Relaxed structures: SnZnO2

In SnZnO2 at 2 GPa, every O atom was replaced by S or Se. Each began in the structure of SnZnO2, and the atoms and the lattice relaxed at 2 GPa within its symmetry.

SnZnO2 (P4mm), at 2 GPa, relaxed in PBE+D3(BJ):
{"group": "P4mm", "cell": {"a": 3.881, "c": 11.802}, "sites": [["O", "2c", 0, 0.5, 0.0436], ["O", "2c", 0, 0.5, 0.3082], ["O", "2c", 0, 0.5, 0.6585], ["Sn", "1a", 0, 0, 0.7567], ["Sn", "1b", 0.5, 0.5, 0.5633], ["Sn", "1b", 0.5, 0.5, 0.9499], ["Zn", "1a", 0, 0, 0.0908], ["Zn", "1a", 0, 0, 0.3471], ["Zn", "1b", 0.5, 0.5, 0.2714]]}

SnZnO2 (P4mm), at 2 GPa, relaxed in r2SCAN+D3(BJ)-ATM:
{"group": "P4mm", "cell": {"a": 3.845, "c": 11.964}, "sites": [["O", "2c", 0, 0.5, 0.044], ["O", "2c", 0, 0.5, 0.3043], ["O", "2c", 0, 0.5, 0.6607], ["Sn", "1a", 0, 0, 0.7571], ["Sn", "1b", 0.5, 0.5, 0.5683], ["Sn", "1b", 0.5, 0.5, 0.9533], ["Zn", "1a", 0, 0, 0.0901], ["Zn", "1a", 0, 0, 0.341], ["Zn", "1b", 0.5, 0.5, 0.2723]]}

SnZnS2 (P4mm), at 2 GPa, relaxed in PBE+D3(BJ):
{"group": "P4mm", "cell": {"a": 4.751, "c": 11.231}, "sites": [["S", "2c", 0, 0.5, 0.0306], ["S", "2c", 0, 0.5, 0.3337], ["S", "2c", 0, 0.5, 0.6663], ["Sn", "1a", 0, 0, 0.7737], ["Sn", "1b", 0.5, 0.5, 0.5538], ["Sn", "1b", 0.5, 0.5, 0.9146], ["Zn", "1a", 0, 0, 0.0406], ["Zn", "1a", 0, 0, 0.3636], ["Zn", "1b", 0.5, 0.5, 0.2924]]}

SnZnSe2 (P4mm), at 2 GPa, relaxed in PBE+D3(BJ):
{"group": "P4mm", "cell": {"a": 4.989, "c": 11.311}, "sites": [["Se", "2c", 0, 0.5, 0.0268], ["Se", "2c", 0, 0.5, 0.3341], ["Se", "2c", 0, 0.5, 0.6689], ["Sn", "1a", 0, 0, 0.781], ["Sn", "1b", 0.5, 0.5, 0.5501], ["Sn", "1b", 0.5, 0.5, 0.9038], ["Zn", "1a", 0, 0, 0.0432], ["Zn", "1a", 0, 0, 0.3753], ["Zn", "1b", 0.5, 0.5, 0.2872]]}

SnZnSe2 (P4mm), at 2 GPa, relaxed in r2SCAN+D3(BJ)-ATM:
{"group": "P4mm", "cell": {"a": 4.989, "c": 11.899}, "sites": [["Se", "2c", 0, 0.5, 0.0312], ["Se", "2c", 0, 0.5, 0.3374], ["Se", "2c", 0, 0.5, 0.6687], ["Sn", "1a", 0, 0, 0.7686], ["Sn", "1b", 0.5, 0.5, 0.5588], ["Sn", "1b", 0.5, 0.5, 0.9201], ["Zn", "1a", 0, 0, 0.0009], ["Zn", "1a", 0, 0, 0.3619], ["Zn", "1b", 0.5, 0.5, 0.3152]]}
